FeCo3Pt2 (P3m1)

This crystal was modelled from FeCo3Pd2 (P3m1; itself made from Co by substitution) by replacing Pd by Pt.

The geometry is from PBEsol (VASP, 450 eV cutoff) under symmetry constraints. Single-point runs followed with r2SCAN (GPAW). Values from the machine-learned potential PET-OMat-S follow a separate relaxation.

Computing times, on virtual CPUs of a shared server
Method | k-points | One run
PBEsol (VASP) | 14×14×1 | not given
r2SCAN (GPAW) | 14×14×1 | 70 min on 6 CPUs
PET-OMat-S | n/a | under 1 s on 1 CPU
One run is the wall time to compute the 12-atom cell from scratch, at fixed geometry with those k-points, plus any analysis of its bands, orbitals and charges, which differs between methods.

The spins were started parallel, and another order may lie lower.

Property | Method and value
Formation energy (eV/atom) | PBEsol gives 0.059, PET-OMat-S gives 0.022
Spin moment per atom (μB) | PBEsol gives 1.35, r2SCAN gives 1.48
Volume per atom (Å³) | PBEsol gives 12.42, PET-OMat-S gives 12.82
Bulk modulus (GPa) | PET-OMat-S gives 198

It has no band gap in PBEsol, and the states at the Fermi level are mainly Co d and Pt d. In Quantum ESPRESSO, PBEsol gives a spin moment per atom of 1.16 μB.

At 0 K, PET-OMat-S finds no imaginary vibration at the zone centre. In PBEsol it is unstable against its elements.

data_FeCo3Pt2
_symmetry_space_group_name_H-M 'P3m1'
_symmetry_Int_Tables_number 156
_cell_length_a 2.628
_cell_length_b 2.628
_cell_length_c 24.92
_cell_angle_alpha 90
_cell_angle_beta 90
_cell_angle_gamma 120
loop_
_atom_site_label
_atom_site_fract_x
_atom_site_fract_y
_atom_site_fract_z
Fe1 0.3333 0.6667 0.3632
Fe2 0.6667 0.3333 0.9598
Co1 0.3333 0.6667 0.037
Co2 0.6667 0.3333 0.1137
Co3 0.3333 0.6667 0.1884
Co4 0.3333 0.6667 0.7309
Co5 0.6667 0.3333 0.8059
Co6 0.3333 0.6667 0.8829
Pt1 0.6667 0.3333 0.2756
Pt2 0.6667 0.3333 0.4485
Pt3 0.3333 0.6667 0.5477
Pt4 0.6667 0.3333 0.6463